Tetragonal YbSb2O4I from first principles

YbSb2O4I was built from YbBi2O4I (P4/mmm) by replacing Bi by Sb.

Structure relaxed by r2SCAN in the program VASP. Also run on that structure: the hybrid HSE06 (VASP). Relaxed separately: PBEsol (VASP).

Computing times, on virtual CPUs of a shared Intel Xeon server
Method | k-points | One run
r2SCAN (VASP) | 10×10×4 | 3.1 min on 2 CPUs
PBEsol (VASP) | 10×10×4 | 2.5 min on 1 CPU
SCAN (VASP) | 10×10×4 | 7.5 min on 1 CPU
HSE06 (VASP) | 8×8×4 | 9.2 min on 16 CPUs
One run is the wall time to compute the 8-atom cell from scratch, at fixed geometry with those k-points, plus any analysis of its bands, orbitals and charges, which differs between methods. HSE06 (VASP) takes its exact exchange from every second k-point along each axis.

The formation energy's elemental references include the I2 molecule. r2SCAN: The 4f electrons are frozen in the core as in Yb2+, so there are no 4f levels or moments. HSE06: The 4f electrons are frozen in the core as in Yb2+, so there are no 4f levels or moments. PBEsol: The 4f electrons are frozen in the core as in Yb2+, so there are no 4f levels or moments. r2SCAN (VASP): With the Yb_2 pseudopotential, volumes can be far from those in all-electron runs with the same functional: YbO's is 5% smaller and YbF2's over 10% smaller, while YbS's is 4% larger. PBEsol (VASP): With the Yb_2 pseudopotential, volumes can be far from those in all-electron runs with the same functional: YbO's is 5% smaller and YbF2's over 10% smaller, while YbS's is 4% larger. HSE06 tends to make a metal's bands too wide and its moments too large, so a GGA is often nearer to measurement. The density of states is a broadened average over interpolated bands, and can be 20% or more from the value at the Fermi level itself.

The crystal is tetragonal (P4/mmm). Its primitive cell in extended XYZ format, in Å:
8
Lattice="3.7534 0 0 0 3.7534 0 0 0 9.4127" pbc="T T T"
O 0 1.877 1.436
O 0 1.877 7.976
O 1.877 0 1.436
O 1.877 0 7.976
I 0 0 4.706
Yb 0 0 0
Sb 1.877 1.877 2.346
Sb 1.877 1.877 7.067

Formation energy (eV/atom): r2SCAN gives −1.920, PBEsol gives −1.856
Volume per atom (Å³): r2SCAN gives 16.58, PBEsol gives 16.09
Bulk modulus (GPa): r2SCAN gives 60, PBEsol gives 77
Density of states at E_F (states/eV per atom): r2SCAN gives 0.31, HSE06 gives 0.22, PBEsol gives 0.24

It has no band gap in r2SCAN, and the states at the Fermi level are mainly I p and O p. It has none in HSE06 either. In ABINIT, PBEsol gives a density of states at E_F of 2.45 states/eV per atom (while in VASP it gives 0.24 states/eV per atom).

At 0 K, PBEsol finds no imaginary vibration at the zone centre, though the machine-learned potential MACE-MPA-0 finds a vibration that is very soft or unstable.